Relaxed structures: Ba3ZrTi2O9

Hydrostatic pressure was applied to Ba3ZrTi2O9. The atoms and the lattice relaxed at each pressure.

Ba3ZrTi2O9 (P4mm), at 5 GPa, relaxed in PBEsol (VASP):
{"group": "P4mm", "cell": {"a": 4.021, "c": 11.979}, "sites": [["Ba", "1b", 0.5, 0.5, 0.1918], ["Ba", "1b", 0.5, 0.5, 0.5159], ["Ba", "1b", 0.5, 0.5, 0.8679], ["O", "1a", 0, 0, 0.1899], ["O", "1a", 0, 0, 0.5134], ["O", "1a", 0, 0, 0.8668], ["O", "2c", 0, 0.5, 0.0274], ["O", "2c", 0, 0.5, 0.3531], ["O", "2c", 0, 0.5, 0.6878], ["Ti", "1a", 0, 0, 0.0298], ["Ti", "1a", 0, 0, 0.3552], ["Zr", "1a", 0, 0, 0.6927]]}

Ba3ZrTi2O9 (P4mm), at 10 GPa, relaxed in PBEsol (VASP):
{"group": "P4mm", "cell": {"a": 3.989, "c": 11.875}, "sites": [["Ba", "1b", 0.5, 0.5, 0.1906], ["Ba", "1b", 0.5, 0.5, 0.5151], ["Ba", "1b", 0.5, 0.5, 0.8661], ["O", "1a", 0, 0, 0.1907], ["O", "1a", 0, 0, 0.5142], ["O", "1a", 0, 0, 0.8672], ["O", "2c", 0, 0.5, 0.0278], ["O", "2c", 0, 0.5, 0.3536], ["O", "2c", 0, 0.5, 0.6908], ["Ti", "1a", 0, 0, 0.0279], ["Ti", "1a", 0, 0, 0.3533], ["Zr", "1a", 0, 0, 0.6906]]}

Ba3ZrTi2O9 (started in P4mm), at 15 GPa, relaxed in PBEsol (VASP):
{"group": "P4/mmm", "cell": {"a": 3.96, "c": 11.789}, "sites": [["Ba", "1c", 0.5, 0.5, 0], ["Ba", "2h", 0.5, 0.5, 0.3248], ["O", "1a", 0, 0, 0], ["O", "2e", 0, 0.5, 0.5], ["O", "2g", 0, 0, 0.3236], ["O", "4i", 0, 0.5, 0.163], ["Ti", "2g", 0, 0, 0.1627], ["Zr", "1b", 0, 0, 0.5]]}
